Computed properties of Cd2Zn4S2TeSe3 (C2)

This crystal was built from CdZn2STe2 (C222; itself made from ZnTe by substitution) by replacing 75% of the Te by Se in an ordered pattern.

Structure relaxed by HSE06 in our DFT code. Also run on that structure: r2SCAN+SOC (our DFT code). Relaxed separately: r2SCAN (our DFT code).

Computing times, on virtual CPUs of a shared AMD EPYC server
Method | k-points | One run
HSE06 (our DFT code) | 7×7×7 | 2.2 min on 16 CPUs
r2SCAN (our DFT code) | 7×7×7 | 3 min on 2 CPUs
r2SCAN+SOC (our DFT code) | 7×7×7 | 3.2 min on 8 CPUs
One run is the wall time to compute the 12-atom cell from scratch, at fixed geometry with those k-points, plus any analysis of its bands, orbitals and charges, which differs between methods.

The formation energy's elemental references include the S8 molecule.

Method | Band gap (eV) | Formation energy (eV/atom) | Volume per atom (Å³)
HSE06 | 1.01 | −0.623 | 22.21
r2SCAN | 0.64 | −0.624 | 22.02
r2SCAN+SOC | 0.53 | n/a | n/a

In HSE06 the gap is indirect. Local-orbital LDA in the program CP2K disagrees on the band gap, giving 0.00 eV. PBEsol in our DFT code disagrees on the band gap, giving 0.10 eV.

At 0 K, the machine-learned potential PET-OMat-S finds no imaginary vibration in a supercell of 24 atoms. Its HSE06 energy of mixing from CdZn2STe2 and CdZn2SSe2 in the C222 structure is +9 meV/atom.

The crystal is monoclinic (C2). Its primitive cell in extended XYZ format, in Å:
12
Lattice="-2.0538 -3.4688 0 -6.0741 3.5234 0 4.0639 -0.0273 -9.4143" pbc="T T T"
S -3.047 1.783 -4.674
S -1.017 -1.755 -4.674
Zn -3.059 -1.721 -3.306
Zn -5.069 1.775 -3.278
Zn 2.032 -0.014 -6.138
Zn -2.032 0.014 -5.977
Cd -1.135 -1.804 -0.062
Cd -4.983 -1.638 -0.062
Te -1.005 1.748 -7.678
Se 1.005 -1.748 -7.629
Se -6.096 0.041 -1.798
Se -2.032 0.014 -1.796